IrSn4 (P3121)

The starting structure is a calculated one from the Materials Cloud three-dimensional crystals database, as copied in the data set Massive Atomic Diversity.

How was it computed?
The DFT code relaxed the cell in r2SCAN, with the DFT code's soft PAW datasets, plane waves to 500 eV, Gaussian smearing of 0.1 eV. A copy was also relaxed with the hybrid HSE06.

Computing times, on virtual CPUs of a shared AMD EPYC server
Method | k-points | One run
r2SCAN | 6×6×4 | 2.8 min on 1 CPU
r2SCAN+rVV10 | 6×6×4 | 51 s on 2 CPUs
HSE06 | 6×6×4 | 1.8 min on 12 CPUs
One run is the wall time to compute the 15-atom cell from scratch, at fixed geometry with those k-points, plus any analysis of its bands, orbitals and charges, which differs between methods.

HSE06 tends to make a metal's bands too wide and its moments too large, so a GGA is often nearer to measurement. The density of states is a broadened average over interpolated bands, and can be 20% or more from the value at the Fermi level itself.

Where are the atoms?
The crystal is trigonal (P3121). Its primitive cell in extended XYZ format, in Å:
15
Lattice="6.852 0 0 -3.426 5.934 0 0 0 8.6122" pbc="T T T"
Sn 0.574 0 7.177
Sn -0.287 0.497 1.435
Sn 3.139 5.437 4.306
Sn 4.31 0 7.177
Sn -2.155 3.732 1.435
Sn 1.271 2.202 4.306
Sn -0.093 2.939 8.048
Sn 0.927 4.384 2.306
Sn -0.834 4.545 5.177
Sn 2.592 1.389 0.565
Sn 3.333 2.995 6.306
Sn 4.353 1.55 3.435
Ir 2.138 0 2.871
Ir -1.069 1.851 5.741
Ir 2.357 4.083 0

What does the calculation predict?
Method | Formation energy (eV/atom) | Volume per atom (Å³) | Bulk modulus (GPa) | Density of states within 0.4 eV of E_F (states/eV per atom)
r2SCAN | −0.166 | 23.34 | 90 | 0.23
HSE06 | −0.238 | 23.06 | n/a | 0.19

It has no band gap in r2SCAN. It has none in HSE06 either.

What has been measured?
The measured lattice constant a is 6.791 Å (Lang and Jeitschko, 1996; one of 2 reports), while r2SCAN gives 6.852 Å. The measured lattice constant c is 8.575 Å (Lang and Jeitschko, 1996; one of 2 reports), while r2SCAN gives 8.612 Å. The measured Debye temperature is 255 K from the heat capacity (Nakamura, 2023), while r2SCAN gives 262 K. The Debye temperature follows from the speeds of sound in a polycrystal at 0 K. In tests on known crystals, the value measured from the low-temperature heat capacity was mostly within 10% of DFT's, but in a few cases 40% lower.

What is known of its stability?
At 0 K, PBEsol in a DFT program finds no imaginary vibration at the zone centre.